Crystal record: Hf4AlP (I422)

The starting structure is a calculated one, made by putting other elements into a structure from the Materials Project or the Crystallography Open Database and relaxing it with the learned potential PET-OMat.

Method
r2SCAN: meta-GGA DFT (our DFT code), gave the structure
HSE06: hybrid DFT (our DFT code), at the r2SCAN geometry
PBEsol: plane-wave DFT (our DFT code), relaxed for itself
MACE-MPA-0: machine-learned potential, relaxed for itself

Computing times, on virtual CPUs of a shared AMD EPYC server
Method | k-points | One run
r2SCAN (our DFT code) | 9×9×9 | 85 s on 1 CPU
r2SCAN (VASP) | 9×9×9 | not given
PBEsol (our DFT code) | 9×9×9 | 59 s on 1 CPU
r2SCAN+SOC (our DFT code) | 9×9×9 | 1.8 min on 2 CPUs
MS1 (VASP) | 9×9×9 | not given
HISS (our DFT code) | 9×9×9 | 78 s on 12 CPUs
HSE06 (our DFT code) | 9×9×9 | 78 s on 12 CPUs
MACE-MPA-0 | n/a | under 1 s on 1 CPU
One run is the wall time to compute the 6-atom cell from scratch, at fixed geometry with those k-points, plus any analysis of its bands, orbitals and charges, which differs between methods.

The formation energy's elemental references include orthorhombic P. HSE06 tends to make a metal's bands too wide and its moments too large, so a GGA is often nearer to measurement. The density of states is a broadened average over interpolated bands, and can be 20% or more from the value at the Fermi level itself.

Structure
data_Hf4AlP
_symmetry_space_group_name_H-M 'I422'
_symmetry_Int_Tables_number 97
_cell_length_a 6.591
_cell_length_b 6.591
_cell_length_c 5.179
_cell_angle_alpha 90
_cell_angle_beta 90
_cell_angle_gamma 90
loop_
_atom_site_label
_atom_site_fract_x
_atom_site_fract_y
_atom_site_fract_z
Al1 0 0 0
P1 0 0 0.5
Hf1 0.3449 0.1551 0.25

Properties
Property | Method and value
Formation energy (eV/atom) | r2SCAN gives −0.755, PBEsol gives −0.723, MACE-MPA-0 gives −0.652
Volume per atom (Å³) | r2SCAN gives 18.75, PBEsol gives 18.34, MACE-MPA-0 gives 18.97
Bulk modulus (GPa) | PBEsol gives 140, MACE-MPA-0 gives 148
Density of states at E_F (states/eV per atom) | r2SCAN gives 0.35, HSE06 gives 0.28, PBEsol gives 0.42
Shear modulus (GPa) | PBEsol gives 92, MACE-MPA-0 gives 74
Debye temperature from elasticity (K) | PBEsol gives 351, MACE-MPA-0 gives 318

It has no band gap in r2SCAN, and the states at the Fermi level are mainly Hf d. It has none in HISS or HSE06 either.

Stability
At 0 K, PBEsol finds no imaginary vibration at the zone centre.